Monoclinic GaTe2NbO8 from first principles

GaTe2NbO8 was derived from GaTe2VO8 (P21/c) by replacing V by Nb.

VASP relaxed the cell in HSE06+D3, with PBE PAW potentials (O, Ga_d, Nb_sv, Te_GW), a 520 eV cutoff, Gaussian smearing of 0.02 eV, 25% exact exchange screened at 0.2 1/Å, and energies, forces and stresses corrected to twice the k-points along each axis by r2SCAN's change. A copy was also relaxed with r2SCAN+D3(BJ) (our DFT code).

Computing times, on virtual CPUs of a shared AMD EPYC server
Method | k-points | One run
HSE06+D3 (VASP) | 2×3×1 | not given
r2SCAN+D3(BJ) (our DFT code) | 3×4×1 | 1.7 min on 2 CPUs
r2SCAN (our DFT code) | 3×4×1 | 45 s on 2 CPUs
DD-RSH-CAM (our DFT code) | 2×2×1 | 96 s on 2 CPUs
One run is the wall time to compute the 48-atom cell from scratch, at fixed geometry with those k-points, plus any analysis of its bands, orbitals and charges, which differs between methods. One run of DD-RSH-CAM (our DFT code) leaves out the run for its permittivity. Semilocal runs correct the energies, forces and stresses of HSE06+D3 (VASP) for a coarse k-mesh, and a single run's time leaves them out.

Spin-orbit coupling is left out of the properties listed below, though the crystal holds Te. HSE06+D3 (VASP): In tests on layered crystals, this functional mostly had a layer's own lattice within 1%, but put the layers 2 to 3% too far apart. The HSE06+D3 k-mesh is coarse, which can put its gap about 0.05 eV off.

data_GaTe2NbO8
_symmetry_space_group_name_H-M 'P21/c'
_symmetry_Int_Tables_number 14
_cell_length_a 7.654
_cell_length_b 4.96
_cell_length_c 17.634
_cell_angle_alpha 90
_cell_angle_beta 114.93
_cell_angle_gamma 90
loop_
_atom_site_label
_atom_site_fract_x
_atom_site_fract_y
_atom_site_fract_z
O1 0.2342 0.1168 0.2099
O2 0.0318 0.4325 0.0739
O3 0.246 0.0031 0.3625
O4 0.11 0.6251 0.2535
O5 0.1398 0.4831 0.4141
O6 0.6353 0.1629 0.3234
O7 0.3607 0.5091 0.0324
O8 0.4754 0.0098 0.0654
Nb1 0.3498 0.2792 0.4497
Ga1 0.0023 0.3034 0.1742
Te1 0.6553 0.3244 0.221
Te2 0.1878 0.7133 0.0622

Band gap (eV): HSE06+D3 gives 4.41, r2SCAN+D3(BJ) gives 3.33
Formation energy (eV/atom): r2SCAN+D3(BJ) gives −1.818
Volume per atom (Å³): HSE06+D3 gives 12.65, r2SCAN+D3(BJ) gives 12.62
Harmonic-mean electron mass (m_e): r2SCAN+D3(BJ) gives 4.767

In HSE06+D3 the gap is nearly direct; the conduction edge is mainly Nb d. BEEF-vdW in the program VASP disagrees on the volume per atom, giving 13.56 Å³.